Computed properties of Al2NP (Ima2)

Al2NP was modelled from Al2NP (Cm; itself made from BN by substitution) by rearranging the N and P atoms into a pattern of space group Cm.

We optimised the atoms and lattice with plane-wave PBEsol in VASP, keeping the symmetry. For comparison we relaxed it with the machine-learned potential MACE-MPA-0.

Computing times, on virtual CPUs of a shared server
Method | k-points | One run
PBEsol (VASP) | 5×5×5 | 4.2 min on 2 CPUs
r2SCAN (VASP) | 5×5×5 | 6.4 min on 4 CPUs
HSE06 (VASP) | 3×3×3 | 7.1 min on 12 CPUs
MACE-MPA-0 | n/a | under 1 s on 1 CPU
One run is the wall time to compute the 16-atom cell from scratch, at fixed geometry with those k-points, plus any analysis of its bands, orbitals and charges, which differs between methods.

The formation energy's elemental references include orthorhombic P.

data_Al2NP
_symmetry_space_group_name_H-M 'Ima2'
_symmetry_Int_Tables_number 46
_cell_length_a 6.878
_cell_length_b 7
_cell_length_c 9.911
_cell_angle_alpha 90
_cell_angle_beta 90
_cell_angle_gamma 90
loop_
_atom_site_label
_atom_site_fract_x
_atom_site_fract_y
_atom_site_fract_z
N1 0 0 0.9389
N2 0.25 0.2472 0.1832
P1 0.25 0.7445 0.1875
Al1 0.0261 0.2201 0.0615
Al2 0.25 0.0291 0.2949
Al3 0.25 0.4759 0.3255
P2 0 0 0.4417

Method | Formation energy (eV/atom) | Volume per atom (Å³) | Bulk modulus (GPa)
PBEsol | −0.727 | 14.91 | n/a
MACE-MPA-0 | −0.806 | 15.04 | 112

It has no band gap in PBEsol.

At 0 K, MACE-MPA-0 finds no imaginary vibration at the zone centre. In PBEsol another ordering, of space group P-4m2, lies 34 meV/atom lower.